Co2CuNi2Al5 (Amm2)

Co2CuNi2Al5 was modelled from Co2PtNi2Al5 (Amm2; itself made from NiAl by substitution) by replacing Pt by Cu.

PBEsol: plane-wave DFT (VASP), gave the structure
PET-OMat-S: machine-learned potential, relaxed for itself
MS1: meta-GGA DFT (VASP), at the PBEsol geometry

Computing times, on virtual CPUs of a shared Intel Xeon server
Method | k-points | One run
PBEsol (VASP) | 11×8×8 | not given
MS1 (VASP) | 11×8×8 | not given
r2SCAN (GPAW) | 11×8×8 | 12 min on 8 CPUs
PET-OMat-S | n/a | under 1 s on 1 CPU
One run is the wall time to compute the 10-atom cell from scratch, at fixed geometry with those k-points, plus any analysis of its bands, orbitals and charges, which differs between methods.

The properties listed below are for a state with no moment on Co or Ni. MS1 is a meta-GGA “made simple”, with one fitted parameter. The density of states is a broadened average over interpolated bands, and can be 20% or more from the value at the Fermi level itself.

The crystal is orthorhombic (Amm2). Its primitive cell in extended XYZ format, in Å:
10
Lattice="-2.8444 0 0 0 4.063 0 0 -2.0315 -10.1646" pbc="T T T"
Al -1.422 2.031 -8.112
Al -1.422 0 -6.07
Al -1.422 2.031 -4.155
Al -1.422 0 -2.05
Al -1.422 0 -10.107
Co 0 2.031 -6.125
Co 0 0 -4.062
Ni 0 2.031 -10.156
Ni 0 0 -8.088
Cu 0 2.031 -2.062

Formation energy (eV/atom): PBEsol gives −0.567, PET-OMat-S gives −0.545
Volume per atom (Å³): PBEsol gives 11.75, PET-OMat-S gives 12.08
Bulk modulus (GPa): PET-OMat-S gives 155
Density of states at E_F (states/eV per atom): PBEsol gives 0.46, MS1 gives 0.39

It has no band gap in PBEsol, and the states at the Fermi level are mainly Co d and Ni d.

At 0 K, PET-OMat-S finds no imaginary vibration in a supercell of 80 atoms.